Relaxed structures: NbGe2

In NbGe2, one Nb atom in 9 was replaced by V or Mo. All runs used one cell of 27 atoms, in which the atoms and the lattice relaxed.

NbGe2 (P3212), relaxed in r2SCAN:
{"group": "P3_212", "cell": {"a": 4.98, "c": 6.775}, "sites": [["Ge", "3b", 0.1633, 0.3265, "5/6"], ["Ge", "3b", 0.3273, 0.1636, 0.5], ["Nb", "3b", 0.0007, 0.5004, 0.5]]}

NbGe2 (P3212), relaxed in HSE06:
{"group": "P3_212", "cell": {"a": 4.959, "c": 6.751}, "sites": [["Ge", "3a", 0.0071, 0.5036, 0], ["Ge", "3a", 0.1697, 0.3394, "1/3"], ["Nb", "3a", 0.3343, 0.1671, 0]]}

NbGe2 (P3212), relaxed in HISS:
{"group": "P3_212", "cell": {"a": 4.939, "c": 6.716}, "sites": [["Ge", "3a", 0.1626, 0.3252, "1/3"], ["Ge", "3a", 0.3264, 0.1632, 0], ["Nb", "3a", 0.0011, 0.5006, 0]]}

V substituting for Nb in NbGe2 (P3212), 1 in 9, relaxed in r2SCAN:
27
Lattice="4.954 0 6.7543 -2.4763 4.3032 6.7538 -2.4763 -4.3032 6.7538" pbc="T T T"
Ge -1.206 -0.706 4.5
Ge 1.213 0.699 4.501
Nb -1.239 2.152 4.498
Ge -2.456 -2.907 6.761
Ge 0 -1.431 6.754
Nb 2.48 -0.003 6.756
Ge 0 1.425 6.754
Ge -2.46 2.905 6.751
Nb -1.243 -2.143 9.018
Ge 1.207 -0.706 9.008
Ge -1.212 0.699 9.007
Ge 3.74 0.703 9.006
Nb 1.24 2.152 9.01
Ge -1.232 3.614 8.961
Nb -1.232 2.16 11.243
Nb 1.242 -2.156 11.261
Ge -1.243 -0.689 11.301
Ge -3.713 0.694 11.295
Ge 1.215 0.703 11.256
Ge 1.268 3.608 11.252
Ge -0.015 -1.399 13.511
V -2.476 -0.003 13.508
Nb 2.475 -0.003 13.506
Ge -0.019 1.396 13.501
Ge -1.238 0.694 15.72
Ge 1.211 -0.695 15.764
Nb 1.237 2.147 15.754

V substituting for Nb in NbGe2 (P3212), 1 in 9, relaxed in PBEsol:
27
Lattice="4.917 0 6.7357 -2.458 4.2697 6.7353 -2.458 -4.2697 6.7353" pbc="T T T"
Ge -1.203 -0.704 4.488
Ge 1.208 0.696 4.489
Nb -1.23 2.135 4.486
Ge -2.439 -2.879 6.742
Ge 0 -1.424 6.735
Nb 2.462 -0.003 6.737
Ge 0 1.419 6.735
Ge -2.444 2.877 6.732
Ge -1.221 3.583 8.936
Nb -1.234 -2.127 8.994
Ge 1.204 -0.704 8.983
Ge -1.208 0.696 8.982
Ge 3.708 0.699 8.982
Nb 1.231 2.135 8.985
Nb 1.232 -2.14 11.23
Ge 1.21 0.699 11.225
Nb -1.224 2.143 11.212
Ge 1.254 3.578 11.22
Ge -1.236 -0.687 11.27
Ge -3.683 0.692 11.265
Ge -0.014 -1.393 13.475
V -2.458 -0.001 13.471
Nb 2.456 -0.002 13.47
Ge -0.018 1.391 13.464
Ge 1.206 -0.692 15.722
Ge -1.233 0.692 15.677
Nb 1.228 2.13 15.712

V substituting for Nb in NbGe2 (P3212), 1 in 9, relaxed in HSE06:
27
Lattice="4.9321 0 6.7293 -2.4649 4.2837 6.7285 -2.4649 -4.2837 6.7285" pbc="T T T"
Ge -1.199 -0.703 4.483
Ge 1.207 0.695 4.484
Nb -1.233 2.142 4.479
Ge -2.444 -2.896 6.737
Ge 0.001 -1.425 6.729
Nb 2.469 -0.003 6.731
Ge 0.001 1.42 6.729
Ge -2.449 2.892 6.723
Ge -1.227 3.599 8.925
Nb -1.238 -2.132 8.985
Ge 1.201 -0.703 8.975
Ge -1.205 0.695 8.974
Ge 3.724 0.698 8.972
Nb 1.234 2.142 8.978
Nb 1.237 -2.147 11.222
Ge 1.209 0.698 11.215
Nb -1.225 2.152 11.201
Ge 1.264 3.594 11.21
Ge -1.237 -0.685 11.261
Ge -3.696 0.691 11.255
Ge -0.019 1.388 13.449
Ge -0.015 -1.391 13.463
V -2.464 -0.004 13.457
Nb 2.465 -0.003 13.456
Ge 1.205 -0.69 15.706
Ge -1.232 0.691 15.66
Nb 1.232 2.137 15.694

V substituting for Nb in NbGe2 (P3212), 1 in 9, relaxed in HISS:
27
Lattice="4.9102 0 6.693 -2.4539 4.2653 6.6921 -2.4539 -4.2653 6.6921" pbc="T T T"
Ge -1.19 -0.699 4.458
Ge 1.199 0.69 4.46
Nb -1.227 2.133 4.455
Ge -2.431 -2.889 6.702
Ge 0.001 -1.417 6.692
Nb 2.457 -0.003 6.695
Ge 0.001 1.411 6.692
Ge -2.436 2.885 6.687
Nb -1.233 -2.122 8.937
Ge 1.191 -0.699 8.927
Ge -1.197 0.69 8.925
Ge 3.711 0.694 8.923
Nb 1.228 2.133 8.93
Ge -1.221 3.586 8.875
Nb -1.219 2.144 11.14
Nb 1.233 -2.138 11.164
Ge -1.231 -0.68 11.202
Ge -3.68 0.687 11.195
Ge 1.201 0.694 11.155
Ge 1.262 3.58 11.15
Ge -0.016 -1.381 13.39
V -2.453 -0.008 13.385
Nb 2.455 -0.003 13.382
Ge -0.022 1.376 13.375
Ge 1.196 -0.685 15.619
Ge -1.227 0.687 15.574
Nb 1.225 2.128 15.606

Mo substituting for Nb in NbGe2 (P3212), 1 in 9, relaxed in r2SCAN:
27
Lattice="4.959 0 6.7642 -2.478 4.306 6.7631 -2.478 -4.306 6.7631" pbc="T T T"
Ge -1.207 -0.712 4.508
Ge 1.216 0.706 4.512
Nb -1.254 2.145 4.49
Ge -2.466 -2.901 6.773
Ge 0.001 -1.436 6.763
Nb -2.476 -0.002 6.763
Nb 2.478 -0.002 6.764
Ge 0.001 1.436 6.763
Ge -2.467 2.897 6.754
Nb -1.26 -2.135 9.034
Ge 1.209 -0.712 9.019
Ge -1.214 0.706 9.015
Ge 3.74 0.694 9.016
Nb 1.256 2.145 9.037
Ge -1.259 3.623 8.996
Nb 1.24 -2.161 11.287
Ge -1.217 -0.683 11.294
Ge -3.736 0.695 11.289
Ge 1.221 0.694 11.275
Nb -1.215 2.171 11.256
Ge 1.261 3.611 11.272
Ge -0.008 -1.409 13.536
Mo -2.477 -0.002 13.527
Ge -0.009 1.405 13.517
Ge 1.222 -0.695 15.782
Ge -1.218 0.695 15.764
Nb 1.243 2.145 15.767

Mo substituting for Nb in NbGe2 (P3212), 1 in 9, relaxed in PBEsol:
27
Lattice="4.9225 0 6.7457 -2.4597 4.2725 6.7446 -2.4597 -4.2725 6.7446" pbc="T T T"
Ge -1.204 -0.707 4.496
Ge 1.212 0.703 4.5
Nb -1.242 2.13 4.481
Ge 0.001 -1.426 6.745
Nb -2.459 -0.002 6.745
Nb 2.461 -0.002 6.745
Ge 0.001 1.425 6.745
Ge -2.451 2.871 6.736
Ge -2.45 -2.874 6.753
Nb -1.247 -2.122 9.008
Ge 1.206 -0.707 8.994
Ge -1.21 0.703 8.99
Ge 3.709 0.694 8.993
Nb 1.244 2.13 9.009
Ge -1.246 3.59 8.972
Ge 1.216 0.694 11.243
Nb -1.211 2.15 11.227
Ge 1.249 3.578 11.241
Nb 1.231 -2.143 11.254
Ge -1.212 -0.683 11.262
Ge -3.705 0.693 11.257
Ge -0.007 -1.402 13.498
Mo -2.459 0 13.49
Ge -0.008 1.398 13.482
Ge 1.216 -0.694 15.739
Ge -1.213 0.693 15.722
Nb 1.234 2.13 15.726

Mo substituting for Nb in NbGe2 (P3212), 1 in 9, relaxed in HSE06:
27
Lattice="4.9375 0 6.739 -2.4669 4.2877 6.7377 -2.4669 -4.2877 6.7377" pbc="T T T"
Ge -1.199 -0.711 4.49
Ge 1.21 0.703 4.495
Nb -1.254 2.132 4.468
Ge -2.453 -2.891 6.749
Ge 0.001 -1.431 6.738
Nb -2.463 0 6.737
Nb 2.465 0 6.739
Ge 0.001 1.435 6.738
Ge -2.456 2.886 6.726
Nb -1.261 -2.12 9.002
Ge 1.202 -0.711 8.986
Ge -1.208 0.703 8.982
Ge 3.723 0.689 8.981
Nb 1.257 2.132 9.008
Ge -1.255 3.609 8.961
Nb 1.236 -2.153 11.249
Ge -3.72 0.692 11.246
Ge 1.217 0.689 11.234
Nb -1.204 2.168 11.212
Ge 1.255 3.597 11.23
Ge -1.209 -0.678 11.253
Ge -0.009 -1.402 13.488
Mo -2.466 -0.005 13.476
Ge -0.011 1.396 13.465
Ge 1.218 -0.69 15.723
Ge -1.211 0.692 15.705
Nb 1.237 2.134 15.704

Mo substituting for Nb in NbGe2 (P3212), 1 in 9, relaxed in HISS:
27
Lattice="4.9167 0 6.7014 -2.4566 4.2712 6.7001 -2.4566 -4.2712 6.7001" pbc="T T T"
Nb -1.251 2.122 4.441
Ge -1.191 -0.707 4.465
Ge 1.202 0.698 4.469
Ge -2.442 -2.884 6.713
Ge 0.001 -1.424 6.701
Nb -2.452 0 6.7
Nb 2.454 0 6.701
Ge 0.001 1.43 6.701
Ge -2.444 2.878 6.688
Ge 1.193 -0.707 8.936
Ge -1.2 0.698 8.932
Ge 3.71 0.684 8.93
Ge -1.252 3.598 8.911
Nb -1.257 -2.11 8.953
Nb 1.253 2.122 8.96
Nb -1.197 2.161 11.148
Nb 1.231 -2.146 11.187
Ge -1.202 -0.674 11.19
Ge -3.708 0.688 11.184
Ge 1.209 0.684 11.173
Ge 1.253 3.586 11.168
Ge -0.01 -1.393 13.413
Mo -2.455 -0.006 13.401
Ge -0.013 1.388 13.388
Ge 1.21 -0.685 15.635
Ge -1.203 0.688 15.617
Nb 1.231 2.126 15.615
